Relaxed structures: GeSi5N8

A uniaxial stress strained GeSi5N8 along [010]. Positive strain is tensile. Indices refer to the conventional cell of the ordered crystal (Pm). On the hexagonal axes of the simpler crystal in which Si and Ge aren't told apart, [010] is of the type <0001>. The atoms and the rest of the lattice relaxed, so that the only stress is the imposed one.

GeSi5N8 (Pm), -1.5% uniaxial strain along [010], relaxed in PBE:
{"group": "Pm", "cell": {"a": 7.744, "b": 2.911, "c": 7.768, "beta": 119.81}, "sites": [["Ge", "1a", 0.7689, 0, 0.174], ["N", "1a", 0.0411, 0, 0.341], ["N", "1a", 0.3012, 0, 0.9712], ["N", "1a", 0.6626, 0, 0.3397], ["N", "1a", 0.6656, 0, 0.6943], ["N", "1b", 0.3279, 0.5, 0.2986], ["N", "1b", 0.3337, 0.5, 0.6681], ["N", "1b", 0.6973, 0.5, 0.0161], ["N", "1b", 0.9706, 0.5, 0.6724], ["Si", "1a", 0.404, 0, 0.2312], ["Si", "1a", 0.825, 0, 0.5954], ["Si", "1b", 0.1804, 0.5, 0.4113], ["Si", "1b", 0.2319, 0.5, 0.8256], ["Si", "1b", 0.5897, 0.5, 0.7613]]}

GeSi5N8 (Pm), +1.5% uniaxial strain along [010], relaxed in PBE:
{"group": "Pm", "cell": {"a": 7.699, "b": 3.0, "c": 7.723, "beta": 119.77}, "sites": [["Ge", "1a", 0.7703, 0, 0.1732], ["N", "1a", 0.0444, 0, 0.3414], ["N", "1a", 0.2981, 0, 0.9685], ["N", "1a", 0.6626, 0, 0.3394], ["N", "1a", 0.6654, 0, 0.6972], ["N", "1b", 0.3282, 0.5, 0.2961], ["N", "1b", 0.3337, 0.5, 0.6683], ["N", "1b", 0.7006, 0.5, 0.019], ["N", "1b", 0.9676, 0.5, 0.6722], ["Si", "1a", 0.4026, 0, 0.23], ["Si", "1a", 0.825, 0, 0.5965], ["Si", "1b", 0.1803, 0.5, 0.41], ["Si", "1b", 0.2303, 0.5, 0.8258], ["Si", "1b", 0.591, 0.5, 0.7624]]}

GeSi5N8 (Pm), +3% uniaxial strain along [010], relaxed in PBE:
{"group": "Pm", "cell": {"a": 7.677, "b": 3.044, "c": 7.701, "beta": 119.74}, "sites": [["Ge", "1a", 0.7711, 0, 0.1728], ["N", "1a", 0.0461, 0, 0.3416], ["N", "1a", 0.2965, 0, 0.9671], ["N", "1a", 0.6626, 0, 0.3393], ["N", "1a", 0.6653, 0, 0.6986], ["N", "1b", 0.3283, 0.5, 0.2949], ["N", "1b", 0.3337, 0.5, 0.6684], ["N", "1b", 0.7023, 0.5, 0.0206], ["N", "1b", 0.9661, 0.5, 0.6721], ["Si", "1a", 0.4018, 0, 0.2294], ["Si", "1a", 0.8248, 0, 0.597], ["Si", "1b", 0.1803, 0.5, 0.4094], ["Si", "1b", 0.2293, 0.5, 0.8258], ["Si", "1b", 0.5917, 0.5, 0.7631]]}

GeSi5N8 (Pm), +3% uniaxial strain along [010], other dimensions held, relaxed in PBE:
{"group": "Pm", "cell": {"a": 7.722, "b": 3.044, "c": 7.747, "beta": 119.79}, "sites": [["Ge", "1a", 0.7715, 0, 0.1738], ["N", "1a", 0.0463, 0, 0.3413], ["N", "1a", 0.2964, 0, 0.9668], ["N", "1a", 0.6625, 0, 0.3394], ["N", "1a", 0.6655, 0, 0.6991], ["N", "1b", 0.3285, 0.5, 0.2947], ["N", "1b", 0.3337, 0.5, 0.6683], ["N", "1b", 0.7018, 0.5, 0.0209], ["N", "1b", 0.9659, 0.5, 0.6718], ["Si", "1a", 0.402, 0, 0.2287], ["Si", "1a", 0.824, 0, 0.5969], ["Si", "1b", 0.1812, 0.5, 0.4094], ["Si", "1b", 0.2289, 0.5, 0.8249], ["Si", "1b", 0.5916, 0.5, 0.7639]]}
